Relaxed structures: Pb3S2Se

Films of Pb3S2Se with (010) faces were cut to different thicknesses. Each has the bulk's composition, and bare surfaces. Indices refer to the conventional cell of the ordered crystal (P21/m). On the cubic axes of the simpler crystal in which S and Se aren't told apart, (010) is of the type {110}. The in-plane lattice was held at the bulk's, and all atoms relaxed.

The (010) surface of Pb3S2Se (P21/m), 4.2 Å film, relaxed in r2SCAN (VASP):
12
Lattice="10.4669 0.0094 0 -0.0024 7.4079 0 0 0 15.1099" pbc="T T F"
Pb 3.548 0.543 6.46
Pb 10.402 5.625 6.542
Pb 6.989 3.101 6.585
Se 1.734 3.07 6.667
S 5.27 5.564 6.927
S 8.688 0.642 6.957
S 5.194 1.853 8.183
S 1.777 6.775 8.152
Se 8.731 4.347 8.443
Pb 3.476 4.316 8.525
Pb 0.063 1.792 8.568
Pb 6.916 6.874 8.65

The (010) surface of Pb3S2Se (P21/m), 4.2 Å film, relaxed in PBEsol (GPAW):
12
Lattice="10.3198 0.0027 0 -0.007 7.3066 0 0 0 15.1099" pbc="T T F"
Pb 3.497 0.534 6.467
Se 1.706 3.026 6.643
Pb 6.893 3.06 6.597
Pb 10.247 5.538 6.556
S 8.564 0.63 6.943
S 5.196 5.483 6.915
S 5.117 1.826 8.195
S 1.749 6.679 8.167
Pb 3.42 4.249 8.513
Se 8.607 4.283 8.467
Pb 0.066 1.771 8.554
Pb 6.816 6.776 8.642

The (010) surface of Pb3S2Se (P21/m), 6.3 Å film, relaxed in r2SCAN (VASP):
18
Lattice="10.4669 0.0094 0 -0.0024 7.4079 0 0 0 17.2198" pbc="T T F"
Se 1.618 3.268 6.48
Pb 3.64 0.396 6.609
S 8.562 0.837 6.634
Pb 7.058 2.843 6.574
Pb 0.168 5.458 6.583
S 5.102 5.759 6.639
S 5.201 1.847 8.61
Pb 10.462 1.82 8.61
Pb 3.54 4.31 8.61
Se 8.7 4.349 8.61
S 1.78 6.8 8.61
Pb 6.957 6.809 8.61
Pb 3.64 0.396 10.611
S 8.562 0.837 10.586
Pb 7.058 2.843 10.646
Pb 0.168 5.458 10.637
S 5.102 5.759 10.58
Se 1.618 3.268 10.74

The (010) surface of Pb3S2Se (P21/m), 6.3 Å film, relaxed in PBEsol (GPAW):
18
Lattice="10.3198 0.0027 0 -0.007 7.3066 0 0 0 17.2198" pbc="T T F"
Se 1.603 3.207 6.51
Pb 3.579 0.406 6.63
Pb 6.939 2.813 6.602
Pb 0.154 5.404 6.612
S 8.452 0.805 6.659
S 5.037 5.661 6.661
Pb -0.001 1.781 8.61
S 5.124 1.817 8.61
Pb 3.488 4.246 8.61
Se 8.577 4.281 8.61
S 1.754 6.709 8.61
Pb 6.857 6.708 8.61
Pb 3.579 0.406 10.589
S 8.452 0.805 10.561
Pb 6.939 2.813 10.618
Pb 0.154 5.404 10.608
S 5.037 5.661 10.558
Se 1.603 3.207 10.71

The (010) surface of Pb3S2Se (P21/m), 8.4 Å film, relaxed in PBEsol (GPAW):
24
Lattice="10.3198 0.0027 0 -0.007 7.3066 0 0 0 19.3297" pbc="T T F"
Pb 3.512 0.503 6.503
Pb 6.874 2.976 6.502
Se 1.691 3.081 6.546
Pb 0.021 5.53 6.484
S 8.508 0.659 6.741
S 5.17 5.535 6.759
S 5.107 1.874 8.243
S 1.709 6.716 8.245
Se 8.579 4.313 8.339
Pb 0.006 1.784 8.445
Pb 3.446 4.27 8.45
Pb 6.834 6.765 8.53
Pb 3.478 0.545 10.799
Pb 6.867 3.04 10.879
Pb 10.307 5.526 10.885
Se 1.734 2.996 10.991
S 8.604 0.593 11.085
S 5.206 5.436 11.087
S 5.142 1.775 12.571
S 1.805 6.65 12.589
Pb 10.292 1.78 12.846
Se 8.622 4.228 12.784
Pb 3.439 4.334 12.828
Pb 6.801 6.806 12.827
